Relaxed structures: LaYO3

In LaYO3, every Y atom was replaced by Sc or Ti. Each began in the structure of LaYO3, and the atoms and the lattice relaxed within its symmetry.

LaYO3 (P-3m1), relaxed in PBE (VASP):
{"group": "P-3m1", "cell": {"a": 3.81, "c": 12.086}, "sites": [["La", "2d", "1/3", "2/3", 0.3654], ["O", "2c", 0, 0, 0.2362], ["O", "2d", "1/3", "2/3", 0.0709], ["O", "2d", "1/3", "2/3", 0.5751], ["Y", "2d", "1/3", "2/3", 0.8832]]}

LaTiO3 (P-3m1), spin-polarized, unstable to distortion according to a learned potential, relaxed in PBE (VASP):
{"group": "P-3m1", "cell": {"a": 3.693, "c": 11.324}, "sites": [["La", "2d", "1/3", "2/3", 0.35], ["O", "2c", 0, 0, 0.2119], ["O", "2d", "1/3", "2/3", 0.0693], ["O", "2d", "1/3", "2/3", 0.5808], ["Ti", "2d", "1/3", "2/3", 0.8972]]}

LaScO3 (P-3m1), held on the lattice of LaYO3, relaxed in PBE (VASP):
{"group": "P-3m1", "cell": {"a": 3.81, "c": 12.086}, "sites": [["La", "2d", "1/3", "2/3", 0.3566], ["O", "2c", 0, 0, 0.2212], ["O", "2d", "1/3", "2/3", 0.0654], ["O", "2d", "1/3", "2/3", 0.5819], ["Sc", "2d", "1/3", "2/3", 0.8959]]}
